Relaxed structures: RbAg3Se2

One point defect at a time was put into RbAg3Se2: Ag-on-Se antisite (site 1 of 2); Ag-on-Rb antisite; Se interstitial. The perfect cell has 36 atoms. Its lattice was held, and the atoms relaxed.

RbAg3Se2 (C2/m), relaxed in r2SCAN:
{"group": "C2/m", "cell": {"a": 16.64, "b": 4.396, "c": 8.997, "beta": 113.53}, "sites": [["Ag", "4i", 0.0583, 0, 0.4056], ["Ag", "4i", 0.0903, 0.5, 0.6411], ["Ag", "4i", 0.1887, 0.5, 0.4392], ["Rb", "4i", 0.1351, 0, 0.0477], ["Se", "4i", 0.02, 0.5, 0.2191], ["Se", "4i", 0.1991, 0, 0.6991]]}

A neutral Ag-on-Se antisite (site 1 of 2) in RbAg3Se2 (C2/m), 36-atom cell, relaxed in r2SCAN:
36
Lattice="-3.5893 0 8.2503 -8.3198 -6.594 0.0028 8.3198 -6.594 -0.0028" pbc="T T T"
Rb -6.207 -6.616 0.412
Rb 2.113 -4.374 0.41
Rb 2.021 -8.792 0.56
Se -0.47 -2.198 1.734
Se -0.425 -11.047 1.771
Se -0.425 -6.538 1.771
Se 3.925 -6.568 2.486
Se -4.395 -4.422 2.489
Se -4.417 -8.792 2.582
Ag -2.812 -2.198 2.9
Ag -2.771 -10.921 2.99
Ag -2.771 -6.663 2.99
Ag -0.65 -8.792 3.121
Ag -8.842 -6.643 3.303
Ag -0.522 -4.347 3.3
Ag -6.823 -8.792 3.596
Ag 1.553 -6.689 3.723
Ag -6.767 -4.301 3.726
Ag -5.114 -6.707 4.603
Ag 3.206 -4.283 4.6
Ag 3.224 -8.792 4.656
Ag 5.187 -6.589 4.886
Ag -3.132 -4.401 4.889
Ag -0.856 -11.116 5.242
Ag -2.504 -8.792 5.224
Ag -0.856 -6.468 5.242
Ag -0.813 -2.198 5.273
Ag 0.652 -8.792 5.51
Se -7.522 -6.567 5.745
Se 0.798 -4.423 5.743
Se -3.179 -11.028 6.51
Se -3.179 -6.556 6.51
Se -3.135 -2.198 6.457
Rb -5.68 -8.792 7.826
Rb 2.652 -6.566 7.861
Rb -5.668 -4.424 7.864

A neutral Ag-on-Se antisite (site 1 of 2) in RbAg3Se2 (C2/m), 36-atom cell, relaxed in PBEsol:
36
Lattice="-3.5231 0 8.1196 -8.1723 -6.4816 0.0001 8.1723 -6.4816 -0.0001" pbc="T T T"
Rb -6.057 -6.499 0.423
Rb 2.115 -4.304 0.422
Rb 2.026 -8.642 0.526
Se -0.405 -10.843 1.691
Se -0.405 -6.441 1.691
Se -0.404 -2.161 1.652
Se -4.308 -8.642 2.549
Se 3.851 -6.484 2.492
Se -4.321 -4.319 2.492
Ag -2.711 -10.787 2.923
Ag -2.711 -6.497 2.923
Ag -2.684 -2.161 2.853
Ag -0.637 -8.642 3.084
Ag -8.703 -6.519 3.216
Ag -0.53 -4.283 3.216
Ag -6.695 -8.642 3.581
Ag 1.499 -6.533 3.675
Ag -6.673 -4.27 3.675
Ag 3.218 -8.642 4.503
Ag -5.003 -6.566 4.563
Ag 3.17 -4.236 4.563
Ag 5.148 -6.478 4.865
Ag -3.024 -4.325 4.865
Ag -2.697 -8.642 5.016
Ag -0.863 -10.887 5.156
Ag -0.863 -6.397 5.156
Ag -0.846 -2.161 5.186
Ag 0.691 -8.642 5.442
Se -7.403 -6.466 5.631
Se 0.77 -4.337 5.631
Se -3.123 -2.161 6.418
Se -3.103 -10.827 6.464
Se -3.103 -6.458 6.464
Rb -5.61 -8.642 7.699
Rb 2.576 -6.46 7.723
Rb -5.597 -4.343 7.723

A neutral Ag-on-Rb antisite in RbAg3Se2 (C2/m), 36-atom cell, relaxed in r2SCAN:
36
Lattice="-3.5893 0 8.2503 -8.3198 -6.594 0.0028 8.3198 -6.594 -0.0028" pbc="T T T"
Ag 0.79 -8.792 0.208
Rb -6.185 -6.415 0.419
Rb 2.135 -4.575 0.417
Se -0.426 -10.939 1.719
Se -0.426 -6.645 1.719
Se -0.356 -2.198 1.902
Se -4.38 -8.792 2.305
Se 4.02 -6.589 2.618
Se -4.3 -4.401 2.621
Ag -2.759 -10.96 2.967
Ag -2.759 -6.624 2.967
Ag -2.691 -2.198 3.039
Ag -8.628 -6.518 3.342
Ag -0.309 -4.472 3.339
Ag -0.821 -8.792 3.381
Ag 1.553 -10.538 3.483
Ag 1.553 -7.046 3.483
Ag -6.575 -8.792 3.722
Ag -5.197 -6.238 4.522
Ag 3.122 -4.752 4.519
Ag -3.526 -8.792 4.772
Ag 3.373 -8.792 4.832
Ag 5.447 -6.576 5.006
Ag -2.872 -4.414 5.009
Ag -0.76 -11.006 5.318
Ag -0.76 -6.578 5.318
Ag -0.683 -2.198 5.261
Se 0.867 -8.792 5.661
Se -7.466 -6.555 5.779
Se 0.854 -4.435 5.776
Se -3.102 -10.821 6.451
Se -3.102 -6.763 6.451
Se -2.964 -2.198 6.563
Rb -5.943 -8.792 7.791
Rb 2.654 -6.654 7.91
Rb -5.666 -4.336 7.913

A neutral Ag-on-Rb antisite in RbAg3Se2 (C2/m), 36-atom cell, relaxed in PBEsol:
36
Lattice="-3.5231 0 8.1196 -8.1723 -6.4816 0.0001 8.1723 -6.4816 -0.0001" pbc="T T T"
Ag 0.749 -8.642 0.405
Rb -6.035 -6.302 0.418
Rb 2.137 -4.501 0.418
Se -0.428 -10.819 1.637
Se -0.428 -6.465 1.637
Se -0.313 -2.161 1.799
Se -4.277 -8.642 2.276
Se 3.96 -6.503 2.592
Se -4.212 -4.3 2.592
Ag -2.708 -10.79 2.914
Ag -2.708 -6.494 2.914
Ag -2.577 -2.161 3.011
Ag -0.783 -8.642 3.209
Ag -8.498 -6.449 3.288
Ag -0.326 -4.353 3.288
Ag 1.506 -10.415 3.418
Ag 1.506 -6.869 3.418
Ag -6.462 -8.642 3.656
Ag -5.074 -6.167 4.486
Ag 3.098 -4.635 4.486
Ag -3.415 -8.642 4.706
Ag 3.321 -8.642 4.705
Ag 5.353 -6.453 4.966
Ag -2.819 -4.35 4.967
Ag -0.781 -10.792 5.189
Ag -0.781 -6.492 5.189
Ag -0.663 -2.161 5.231
Se 0.832 -8.642 5.524
Se -7.348 -6.424 5.681
Se 0.824 -4.378 5.681
Se -3.046 -10.614 6.413
Se -3.046 -6.671 6.413
Se -2.932 -2.161 6.494
Rb -5.835 -8.642 7.625
Rb 2.57 -6.568 7.754
Rb -5.602 -4.234 7.754

A neutral Se interstitial in RbAg3Se2 (C2/m), 36-atom cell, relaxed in r2SCAN:
37
Lattice="-3.5893 0 8.2503 -8.3198 -6.594 0.0028 8.3198 -6.594 -0.0028" pbc="T T T"
Rb -6.335 -6.594 0.264
Se -0.269 -11.066 1.902
Se -0.269 -2.122 1.902
Se 4.011 -6.594 2.249
Se -4.449 -9.027 2.255
Se -4.449 -4.161 2.255
Ag 1.443 -6.594 2.435
Se -1.149 -6.594 2.462
Ag -3.844 -6.594 2.642
Ag -2.661 -11 2.899
Ag -2.661 -2.188 2.899
Ag -0.351 -8.895 3.39
Ag -0.351 -4.293 3.39
Ag -8.311 -6.594 3.467
Ag -6.482 -8.955 3.878
Ag -6.482 -4.233 3.878
Ag 3.07 -8.166 4.298
Ag 3.07 -5.022 4.298
Ag -3.35 -8.873 4.69
Ag -3.35 -4.315 4.69
Ag 5.532 -6.594 4.812
Ag 0.263 -6.594 5.093
Ag -5.124 -6.594 5.155
Ag -0.733 -11.059 5.28
Ag -0.733 -2.129 5.28
Se 1.068 -8.996 5.819
Se -2.539 -6.594 5.783
Se 1.068 -4.192 5.819
Se -7.478 -6.594 6.034
Se -3.171 -10.995 6.227
Se -3.171 -2.193 6.227
Rb 2.813 -6.594 7.857
Rb -5.627 -8.927 8.082
Se -3.398 -6.594 8.142
Rb -5.627 -4.261 8.082
Rb -1.294 -9.018 8.226
Rb -1.294 -4.17 8.226

A neutral Se interstitial in RbAg3Se2 (C2/m), 36-atom cell, relaxed in PBEsol:
37
Lattice="-3.5231 0 8.1196 -8.1723 -6.4816 0.0001 8.1723 -6.4816 -0.0001" pbc="T T T"
Rb -6.168 -6.482 0.254
Se -0.244 -10.829 1.808
Se -0.244 -2.134 1.808
Se -4.403 -8.894 2.245
Se 3.957 -6.482 2.191
Se -4.403 -4.069 2.245
Se -1.139 -6.482 2.34
Ag 1.443 -6.482 2.409
Ag -2.594 -10.82 2.826
Ag -3.812 -6.482 2.809
Ag -2.594 -2.143 2.826
Ag -0.212 -8.712 3.327
Ag -8.423 -6.482 3.293
Ag -0.212 -4.251 3.327
Ag -6.368 -8.503 3.887
Ag -6.368 -4.461 3.887
Ag 2.99 -8.245 4.126
Ag 2.99 -4.718 4.126
Ag -3.204 -8.71 4.628
Ag -3.204 -4.253 4.628
Ag 5.245 -6.482 4.715
Ag -0.798 -10.835 5.144
Ag 0.446 -6.482 5.053
Ag -0.798 -2.129 5.144
Ag -4.869 -6.482 5.41
Se 1.031 -8.896 5.725
Se -2.283 -6.482 5.652
Se 1.031 -4.068 5.725
Se -7.341 -6.482 5.8
Se -3.155 -10.815 6.159
Se -3.155 -2.149 6.159
Rb 2.774 -6.482 7.719
Rb -5.595 -8.791 7.993
Se -3.415 -6.482 8.031
Rb -5.595 -4.172 7.993
Rb -1.292 -8.837 8.088
Rb -1.292 -4.127 8.088
